Relaxed structures: Mg4SnS3Te2

In Mg4SnS3Te2, a fraction x of the S atoms was replaced by Se. Every composition used one cell of 20 atoms with 6 of these sites, and the atoms and the lattice relaxed.

Mg4SnS3Te2 (Cm), relaxed in r2SCAN (VASP):
{"group": "Cm", "cell": {"a": 6.846, "b": 3.957, "c": 16.593, "beta": 97.89}, "sites": [["Mg", "2a", 0.0068, 0, 0.0211], ["Mg", "2a", 0.1968, 0, 0.5898], ["Mg", "2a", 0.3046, 0.5, 0.4138], ["Mg", "2a", 0.3991, 0, 0.197], ["S", "2a", 0.2014, 0.5, 0.1048], ["S", "2a", 0.3903, 0.5, 0.6706], ["S", "2a", 0.499, 0, 0.4973], ["Sn", "2a", 0.0946, 0.5, 0.7836], ["Te", "2a", 0.1007, 0, 0.302], ["Te", "2a", 0.3031, 0, 0.9096]]}

Mg4SnS3Te2 (Cm), relaxed in PBEsol (VASP):
{"group": "Cm", "cell": {"a": 6.807, "b": 3.935, "c": 16.466, "beta": 97.91}, "sites": [["Mg", "2a", 0.1012, 0.5, 0.8039], ["Mg", "2a", 0.1954, 0, 0.5858], ["Mg", "2a", 0.3031, 0.5, 0.41], ["Mg", "2a", 0.4934, 0.5, 0.9795], ["S", "2a", 0.0007, 0.5, 0.5016], ["S", "2a", 0.1092, 0, 0.3282], ["S", "2a", 0.2985, 0, 0.8952], ["Sn", "2a", 0.4057, 0, 0.2173], ["Te", "2a", 0.1972, 0.5, 0.0912], ["Te", "2a", 0.3992, 0.5, 0.6976]]}

Mg4SnSeS2Te2 (Pm), relaxed in PBEsol (VASP):
{"group": "Pm", "cell": {"a": 6.861, "b": 3.971, "c": 16.627, "beta": 97.94}, "sites": [["Mg", "1a", 0.2076, 0, 0.588], ["Mg", "1a", 0.4049, 0, 0.1995], ["Mg", "1a", 0.8102, 0, 0.4149], ["Mg", "1a", 0.9948, 0, 0.0167], ["Mg", "1b", 0.2988, 0.5, 0.4124], ["Mg", "1b", 0.5155, 0.5, 0.0206], ["Mg", "1b", 0.6863, 0.5, 0.5858], ["Mg", "1b", 0.8943, 0.5, 0.1982], ["S", "1a", 0.499, 0, 0.4954], ["S", "1a", 0.7033, 0, 0.105], ["S", "1b", 0.3923, 0.5, 0.668], ["S", "1b", 0.9995, 0.5, 0.4986], ["Se", "1a", 0.8918, 0, 0.6752], ["Se", "1b", 0.1994, 0.5, 0.1061], ["Sn", "1a", 0.5844, 0, 0.781], ["Sn", "1b", 0.1045, 0.5, 0.788], ["Te", "1a", 0.1, 0, 0.3034], ["Te", "1a", 0.3049, 0, 0.9144], ["Te", "1b", 0.6021, 0.5, 0.3042], ["Te", "1b", 0.7995, 0.5, 0.9036]]}

Mg4SnSe2STe2 (Pm), relaxed in PBEsol (VASP):
{"group": "Pm", "cell": {"a": 6.943, "b": 4.013, "c": 16.715, "beta": 97.96}, "sites": [["Mg", "1a", 0.0045, 0, 0.0146], ["Mg", "1a", 0.2035, 0, 0.5914], ["Mg", "1a", 0.4045, 0, 0.2011], ["Mg", "1a", 0.8181, 0, 0.4145], ["Mg", "1b", 0.2901, 0.5, 0.4103], ["Mg", "1b", 0.5046, 0.5, 0.0153], ["Mg", "1b", 0.6899, 0.5, 0.5902], ["Mg", "1b", 0.8957, 0.5, 0.1993], ["S", "1b", 0.002, 0.5, 0.4988], ["S", "1b", 0.3909, 0.5, 0.6725], ["Se", "1a", 0.4987, 0, 0.4969], ["Se", "1a", 0.7017, 0, 0.1036], ["Se", "1a", 0.8926, 0, 0.6754], ["Se", "1b", 0.2009, 0.5, 0.1055], ["Sn", "1a", 0.5877, 0, 0.7825], ["Sn", "1b", 0.1009, 0.5, 0.7864], ["Te", "1a", 0.0998, 0, 0.3018], ["Te", "1a", 0.3033, 0, 0.9097], ["Te", "1b", 0.6029, 0.5, 0.3054], ["Te", "1b", 0.8007, 0.5, 0.9043]]}

Mg8Sn2Se5STe4 (Pm), relaxed in PBEsol (VASP):
{"group": "Pm", "cell": {"a": 6.97, "b": 4.029, "c": 16.787, "beta": 97.92}, "sites": [["Mg", "1a", 0.0045, 0, 0.0155], ["Mg", "1a", 0.2027, 0, 0.5875], ["Mg", "1a", 0.3954, 0, 0.1989], ["Mg", "1a", 0.7933, 0, 0.4092], ["Mg", "1b", 0.3123, 0.5, 0.4112], ["Mg", "1b", 0.5057, 0.5, 0.0159], ["Mg", "1b", 0.6906, 0.5, 0.5867], ["Mg", "1b", 0.904, 0.5, 0.2005], ["S", "1a", 0.4995, 0, 0.4961], ["Se", "1a", 0.7025, 0, 0.1059], ["Se", "1a", 0.8909, 0, 0.6757], ["Se", "1b", 0.2008, 0.5, 0.1051], ["Se", "1b", 0.393, 0.5, 0.6742], ["Se", "1b", 0.9977, 0.5, 0.4967], ["Sn", "1a", 0.5972, 0, 0.7875], ["Sn", "1b", 0.0952, 0.5, 0.7873], ["Te", "1a", 0.1018, 0, 0.3046], ["Te", "1a", 0.303, 0, 0.9102], ["Te", "1b", 0.5997, 0.5, 0.3016], ["Te", "1b", 0.8032, 0.5, 0.9087]]}

Mg4SnSe3Te2 (Cm), relaxed in r2SCAN (VASP):
{"group": "Cm", "cell": {"a": 7.043, "b": 4.07, "c": 16.974, "beta": 97.93}, "sites": [["Mg", "2a", 0.0053, 0, 0.0161], ["Mg", "2a", 0.1968, 0, 0.59], ["Mg", "2a", 0.3023, 0.5, 0.4071], ["Mg", "2a", 0.3996, 0, 0.1988], ["Se", "2a", 0.2016, 0.5, 0.1048], ["Se", "2a", 0.3921, 0.5, 0.6761], ["Se", "2a", 0.4985, 0, 0.4959], ["Sn", "2a", 0.0966, 0.5, 0.7892], ["Te", "2a", 0.1002, 0, 0.3007], ["Te", "2a", 0.3035, 0, 0.9107]]}

Mg4SnSe3Te2 (Cm), relaxed in PBEsol (VASP):
{"group": "Cm", "cell": {"a": 7.005, "b": 4.049, "c": 16.841, "beta": 97.96}, "sites": [["Mg", "2a", 0.1006, 0.5, 0.8018], ["Mg", "2a", 0.1977, 0, 0.5927], ["Mg", "2a", 0.3031, 0.5, 0.4097], ["Mg", "2a", 0.495, 0.5, 0.9846], ["Se", "2a", 0.0012, 0.5, 0.5032], ["Se", "2a", 0.1074, 0, 0.3227], ["Se", "2a", 0.2985, 0, 0.8954], ["Sn", "2a", 0.4036, 0, 0.2112], ["Te", "2a", 0.1967, 0.5, 0.0901], ["Te", "2a", 0.3997, 0.5, 0.699]]}
